Crystal record: ZrTa2N3 (P-3m1)

This crystal was derived from HfNb2N3 (P-3m1; itself made from NbN by substitution) by replacing Hf by Zr, then replacing Nb by Ta.

PBEsol: plane-wave DFT (VASP), gave the structure
PET-OMAD-S: machine-learned potential, relaxed for itself

Computing times, on virtual CPUs of a shared server
Method | k-points | One run
PBEsol (VASP) | 15×15×5 | 2.2 min on 1 CPU
PET-OMAD-S | n/a | under 1 s on 1 CPU
One run is the wall time to compute the 6-atom cell from scratch, at fixed geometry with those k-points, plus any analysis of its bands, orbitals and charges, which differs between methods.

A machine-learned potential finds that this structure, once disturbed, distorts and gains at least 30 meV per atom. The density of states is a broadened average over interpolated bands, and can be 20% or more from the value at the Fermi level itself.

The crystal is trigonal (P-3m1). Its primitive cell in extended XYZ format, in Å:
6
Lattice="3.1389 0 0 -1.5695 2.7184 0 0 0 7.6549" pbc="T T T"
N 0 1.812 6.285
N 0 0 3.827
N 1.569 0.906 1.37
Ta 1.569 0.906 5.073
Ta 0 1.812 2.582
Zr 0 0 0

Formation energy (eV/atom): PBEsol gives −1.390, PET-OMAD-S gives −1.400
Volume per atom (Å³): PBEsol gives 10.89, PET-OMAD-S gives 10.86
Bulk modulus (GPa): PET-OMAD-S gives 289
Density of states at E_F (states/eV per atom): PBEsol gives 0.39

It has no band gap in PBEsol, and the states at the Fermi level are mainly Ta d and Zr d.

At 0 K, PET-OMAD-S finds it unstable, with imaginary vibration in a supercell of 24 atoms (down to 177i cm⁻¹).